Tetragonal In2AsSb2P5 from first principles

This crystal was modelled from In2GaAl2P5 (I-4m2; itself made from InP by substitution) by replacing Ga by As, then replacing Al by Sb.

The geometry is from PBEsol (our DFT code, 420 eV cutoff) under symmetry constraints. Single-point runs followed with the hybrid HSE06 (our DFT code) and the hybrid HISS+SOC (our DFT code).

Computing times, on virtual CPUs of a shared AMD EPYC server
Method | k-points | One run
PBEsol (our DFT code) | 7×7×7 | 61 s on 1 CPU
r2SCAN (our DFT code) | 7×7×7 | 62 s on 1 CPU
OFR2 (VASP) | 7×7×7 | not given
HISS+SOC (our DFT code) | 7×7×7 | 6.3 min on 16 CPUs
HSE06 (our DFT code) | 7×7×7 | 74 s on 12 CPUs
One run is the wall time to compute the 10-atom cell from scratch, at fixed geometry with those k-points, plus any analysis of its bands, orbitals and charges, which differs between methods.

The cell's proportions changed by 32% as it relaxed. A machine-learned potential finds that this structure, once disturbed, distorts and gains at least 121 meV per atom. PBEsol: This metal's shear constants change too much with the k-mesh or smearing to give. The formation energy's elemental references include orthorhombic P. HSE06 tends to make a metal's bands too wide and its moments too large, so a GGA is often nearer to measurement. HISS+SOC tends to make a metal's bands too wide and its moments too large, so a GGA is often nearer to measurement. HISS is a doubly range-separated hybrid on PBE, with exact exchange only at middle range. The density of states is a broadened average over interpolated bands, and can be 20% or more from the value at the Fermi level itself.

Property | Method and value
Formation energy (eV/atom) | PBEsol gives 0.187
Volume per atom (Å³) | PBEsol gives 23.53
Density of states at E_F (states/eV per atom) | PBEsol gives 0.35, HSE06 gives 0.28, HISS+SOC gives 0.26
Highest phonon at Γ (cm⁻¹) | PBEsol gives 313

It has no band gap in PBEsol. It has none in HISS+SOC or HSE06 either. The machine-learned potential PET-OMat-S disagrees on the volume per atom, giving 25.66 Å³.

At 0 K, PBEsol finds it unstable against strain. In PBEsol it is unstable against its elements.

{"space_group": "I-4m2 (No. 119)", "abc_angstrom": [4.639, 4.639, 21.87], "angles": [90, 90, 90], "sites": [["Sb", "4e", 0, 0, 0.1986], ["P", "4f", 0, 0.5, 0.1458], ["P", "4f", 0.5, 0, 0.0345], ["P", "2d", 0.5, 0, 0.25], ["As", "2a", 0, 0, 0], ["In", "4e", 0, 0, 0.4128]]}